Relaxed structures: Ba4AgIn

Films of Ba4AgIn with (101) faces were cut to different thicknesses. Each has the bulk's composition, and bare surfaces. The in-plane lattice was held at the bulk's, and all atoms relaxed.

Ba4AgIn (P4/mmm), relaxed in PBEsol:
{"group": "P4/mmm", "cell": {"a": 4.12, "c": 15.055}, "sites": [["Ag", "1a", 0, 0, 0], ["Ba", "2g", 0, 0, 0.3654], ["Ba", "2h", 0.5, 0.5, 0.1246], ["In", "1d", 0.5, 0.5, 0.5]]}

The (101) surface of Ba4AgIn (P4/mmm), 7.9 Å film, relaxed in r2SCAN:
12
Lattice="16.3078 0 0 0 4.205 0 0 0 19.9576" pbc="T T F"
Ba 13.924 2.103 6.228
Ba 9.812 0 7.264
Ba 5.175 0 7.997
Ag 14.18 0 8.665
In 7.819 2.103 9.112
Ba 0.637 2.103 9.438
Ba 12.261 2.103 10.52
In 5.079 2.103 10.845
Ag 15.025 0 11.293
Ba 7.723 0 11.96
Ba 3.086 0 12.694
Ba 15.281 2.103 13.729

The (101) surface of Ba4AgIn (P4/mmm), 7.9 Å film, relaxed in PBEsol:
12
Lattice="15.6088 0 0 0 4.1201 0 0 0 19.9576" pbc="T T F"
Ba 13.473 2.06 6.25
Ba 9.638 0 7.363
Ba 5.128 0 7.932
Ag 13.512 0 8.671
In 7.672 2.06 9.249
Ba 0.66 2.06 9.402
Ba 11.685 2.06 10.555
In 4.673 2.06 10.709
Ag 14.441 0 11.286
Ba 7.217 0 12.025
Ba 2.707 0 12.594
Ba 14.481 2.06 13.708

The (101) surface of Ba4AgIn (P4/mmm), 15.9 Å film, relaxed in r2SCAN:
24
Lattice="16.3078 0 0 0 4.205 0 0 0 27.9052" pbc="T T F"
Ba 16.132 2.103 6.552
Ba 8.775 0 6.665
In 6.889 2.103 8.583
Ba 4.08 0 8.81
Ag 15.066 0 8.835
Ba 12.551 2.103 9.324
Ba 8.589 0 10.84
Ba 0.347 2.103 10.784
In 5.644 2.103 11.448
Ag 14.016 0 11.752
Ba 3.519 0 13.44
Ba 11.698 2.103 13.434
Ba 7.106 0 14.466
Ba 15.234 2.103 14.471
Ag 12.916 0 16.153
In 4.981 2.103 16.457
Ba 2.036 0 17.065
Ba 10.277 2.103 17.121
Ba 14.381 2.103 18.581
Ba 6.544 0 19.095
Ag 11.866 0 19.071
In 3.736 2.103 19.322
Ba 1.85 0 21.24
Ba 10.8 2.103 21.353

The (101) surface of Ba4AgIn (P4/mmm), 15.9 Å film, relaxed in PBEsol:
24
Lattice="15.6088 0 0 0 4.1201 0 0 0 27.9052" pbc="T T F"
Ba 15.466 2.06 6.667
Ba 8.568 0 6.778
In 6.612 2.06 8.62
Ba 3.831 0 8.907
Ag 14.502 0 8.927
Ba 12.038 2.06 9.446
Ba 8.292 0 10.839
Ba 0.397 2.06 10.869
In 5.388 2.06 11.51
Ag 13.436 0 11.814
Ba 11.159 2.06 13.447
Ba 3.323 0 13.524
Ba 6.846 0 14.381
Ba 14.619 2.06 14.458
Ag 12.342 0 16.091
In 4.781 2.06 16.395
Ba 9.772 2.06 17.037
Ba 1.877 0 17.067
Ba 13.74 2.06 18.46
Ba 6.338 0 18.998
Ag 11.276 0 18.978
In 3.557 2.06 19.285
Ba 1.601 0 21.127
Ba 10.312 2.06 21.239
